Relaxed structures: MoAs

Biaxial strain was applied to MoAs in the (001) plane. Positive strain is tensile. The atoms and the rest of the lattice relaxed, so that the only stress is the imposed one.

MoAs (I41md), -1% biaxial strain in the (001) plane, relaxed in PBEsol (VASP):
{"group": "I4_1md", "cell": {"a": 3.293, "c": 11.633}, "sites": [["As", "4a", 0, 0, 0.8332], ["Mo", "4a", 0, 0, 0.2498]]}

MoAs (I41md), -0.5% biaxial strain in the (001) plane, relaxed in PBEsol (VASP):
{"group": "I4_1md", "cell": {"a": 3.31, "c": 11.566}, "sites": [["As", "4a", 0, 0, 0.8329], ["Mo", "4a", 0, 0, 0.2501]]}

MoAs (I41md), +0.5% biaxial strain in the (001) plane, relaxed in PBEsol (VASP):
{"group": "I4_1md", "cell": {"a": 3.343, "c": 11.436}, "sites": [["As", "4a", 0, 0, 0.8323], ["Mo", "4a", 0, 0, 0.2507]]}

MoAs (I41md), +1% biaxial strain in the (001) plane, relaxed in PBEsol (VASP):
{"group": "I4_1md", "cell": {"a": 3.36, "c": 11.372}, "sites": [["As", "4a", 0, 0, 0.832], ["Mo", "4a", 0, 0, 0.251]]}

MoAs (I41md), +1% biaxial strain in the (001) plane, other dimensions held, relaxed in PBEsol (VASP):
{"group": "I4_1md", "cell": {"a": 3.36, "c": 11.501}, "sites": [["As", "4a", 0, 0, 0.8323], ["Mo", "4a", 0, 0, 0.2507]]}
